V3PdCu3In (P4mm)

This crystal was built from V3PdCu3Zn (P4mm; itself made from AuCu3 by substitution) by replacing Zn by In.

How was it computed?
Structure relaxed by PBEsol in the program VASP. Also run on that structure: SCAN (VASP). Relaxed separately: the machine-learned potential PET-MAD-S 1.6 and revPBE (GPAW).

Computing times, on virtual CPUs of a shared server
Method | k-points | One run
PBEsol (VASP) | 11×11×6 | not given
revPBE (GPAW) | 11×11×6 | 2 min on 8 CPUs
SCAN (VASP) | 11×11×6 | not given
PET-MAD-S 1.6 | n/a | under 1 s on 1 CPU
One run is the wall time to compute the 8-atom cell from scratch, at fixed geometry with those k-points, plus any analysis of its bands, orbitals and charges, which differs between methods.

The density of states is a broadened average over interpolated bands, and can be 20% or more from the value at the Fermi level itself.

Where are the atoms?
The crystal is tetragonal (P4mm). Its primitive cell in extended XYZ format, in Å:
8
Lattice="3.8467 0 0 0 3.8467 0 0 0 7.3398" pbc="T T T"
V 1.923 1.923 7.205
V 1.923 0 5.444
V 0 1.923 5.444
Cu 1.923 0 1.927
Cu 0 1.923 1.927
Cu 1.923 1.923 3.601
In 0 0 0.131
Pd 0 0 3.681

What is known of its stability?
At 0 K, PET-MAD-S 1.6 finds no imaginary vibration in a supercell of 32 atoms. In PBEsol it is unstable against its elements.

What does the calculation predict?
Property | Method and value
Formation energy (eV/atom) | PBEsol gives 0.028, PET-MAD-S 1.6 gives 0.016, revPBE gives 0.029
Volume per atom (Å³) | PBEsol gives 13.58, PET-MAD-S 1.6 gives 13.79, revPBE gives 14.56
Bulk modulus (GPa) | PET-MAD-S 1.6 gives 140
Density of states at E_F (states/eV per atom) | PBEsol gives 0.80, SCAN gives 0.73, revPBE gives 0.84

It has no band gap in PBEsol, and the states at the Fermi level are mainly V d.